Monoclinic ZrTi3S7O from first principles

ZrTi3S7O was modelled from ZrTi3O8 (Cm; itself made from TiO2 by substitution) by replacing 87.5% of the O by S in an ordered pattern.

Structure relaxed by PBEsol in the program VASP. Also run on that structure: r2SCAN (VASP). Relaxed separately: the machine-learned potential SevenNet-0+D3(BJ).

Computing times, on virtual CPUs of a shared server
Method | k-points | One run
PBEsol (VASP) | 7×7×3 | 6.4 min on 2 CPUs
r2SCAN (VASP) | 7×7×3 | 5.1 min on 6 CPUs
SevenNet-0+D3(BJ) | n/a | under 1 s on 1 CPU
One run is the wall time to compute the 12-atom cell from scratch, at fixed geometry with those k-points, plus any analysis of its bands, orbitals and charges, which differs between methods.

An atom moved by 0.9 Å as the cell relaxed, so its bonds may not be those that it was built with. The cell's proportions changed by 24% as it relaxed. The formation energy's elemental references include the S8 molecule. In PBEsol, the valence edge lies off the points of symmetry and was only roughly located, which at times puts the hole mass 10% or more off.

Band gap (eV): PBEsol gives 0.46, r2SCAN gives 0.67
Formation energy (eV/atom): PBEsol gives −1.459, SevenNet-0+D3(BJ) gives −1.519
Volume per atom (Å³): PBEsol gives 19.72, SevenNet-0+D3(BJ) gives 19.52
Harmonic-mean hole mass (m_e): PBEsol gives 1.31

In PBEsol the gap is indirect; the valence edge is mainly S p; the conduction edge is mainly Ti d.

At 0 K, SevenNet-0+D3(BJ) finds it unstable, with imaginary vibration at the zone centre (down to 45i cm⁻¹).

The crystal is monoclinic (Cm). Its primitive cell in fractional coordinates:
a, b, c = 6.043, 6.043, 9.757 Å; α, β, γ = 112.12°, 112.12°, 46.75°
S 0.5197 0.5197 0.9576
S 0.8032 0.8032 0.9028
S 0.9968 0.9968 0.2847
S 0.2276 0.2276 0.6338
S 0.515 0.515 0.5643
S 0.7502 0.7502 0.3996
S 0.24 0.24 0.0757
O 0.9471 0.9471 0.708
Ti 0.0097 0.0097 0.9086
Ti 0.9924 0.9924 0.5163
Ti 0.7436 0.7436 0.6443
Zr 0.7547 0.7547 0.1544